Relaxed structures: Ba2ZrTiO6

Biaxial strain was applied to Ba2ZrTiO6 in the (110) plane. Positive strain is tensile. Indices refer to the conventional cell of the ordered crystal (P4mm). On the cubic axes of the simpler crystal in which Ti and Zr aren't told apart, (110) is of the type {100}. The atoms and the rest of the lattice relaxed, so that the only stress is the imposed one.

Ba2ZrTiO6 (P4mm), -1% biaxial strain in the (110) plane, relaxed in PBEsol:
{"group": "Cm", "cell": {"a": 8.157, "b": 8.023, "c": 4.126, "beta": 90.01}, "sites": [["Ba", "4b", 0.2502, 0.2499, 0.4171], ["O", "2a", 0.242, 0.5, 0.9342], ["O", "2a", 0.2573, 0, 0.9342], ["O", "2a", 0.4998, 0.5, 0.4302], ["O", "2a", 0.5, 0, 0.4514], ["O", "4b", 0.4998, 0.2414, 0.9396], ["Ti", "2a", 0.0006, 0.5, 0.8902], ["Zr", "2a", 0.0004, 0, 0.9264]]}

Ba2ZrTiO6 (P4mm), -2% biaxial strain in the (110) plane, relaxed in PBEsol:
{"group": "Cm", "cell": {"a": 8.208, "b": 7.942, "c": 4.085, "beta": 90.0}, "sites": [["Ba", "4b", 0.2499, 0.25, 0.5815], ["O", "2a", 0.0001, 0, 0.57], ["O", "2a", 0.2428, 0.5, 0.0687], ["O", "2a", 0.2573, 0, 0.0687], ["O", "2a", 0.5, 0, 0.5522], ["O", "4b", 0.0001, 0.259, 0.0582], ["Ti", "2a", 0.4999, 0, 0.1075], ["Zr", "2a", 0.4999, 0.5, 0.0732]]}

Ba2ZrTiO6 (P4mm), -3% biaxial strain in the (110) plane, relaxed in PBEsol:
{"group": "Cm", "cell": {"a": 8.263, "b": 7.861, "c": 4.043, "beta": 90.01}, "sites": [["Ba", "4b", 0.2497, 0.25, 0.5807], ["O", "2a", 0.0006, 0, 0.5703], ["O", "2a", 0.2434, 0.5, 0.0712], ["O", "2a", 0.2571, 0, 0.0712], ["O", "2a", 0.5, 0, 0.5557], ["O", "4b", 0.0004, 0.2593, 0.0559], ["Ti", "2a", 0.4993, 0, 0.1052], ["Zr", "2a", 0.4995, 0.5, 0.0733]]}

Ba2ZrTiO6 (P4mm), -3% biaxial strain in the (110) plane, other dimensions held, relaxed in PBEsol:
{"group": "Cm", "cell": {"a": 8.104, "b": 7.861, "c": 4.043, "beta": 90.0}, "sites": [["Ba", "4b", 0.25, 0.25, 0.5799], ["O", "2a", 0, 0.5, 0.557], ["O", "2a", 0, 0, 0.5703], ["O", "2a", 0.2424, 0.5, 0.069], ["O", "2a", 0.2576, 0, 0.069], ["O", "4b", 0, 0.259, 0.0582], ["Ti", "2a", 0.5, 0, 0.1051], ["Zr", "2a", 0.5, 0.5, 0.0733]]}
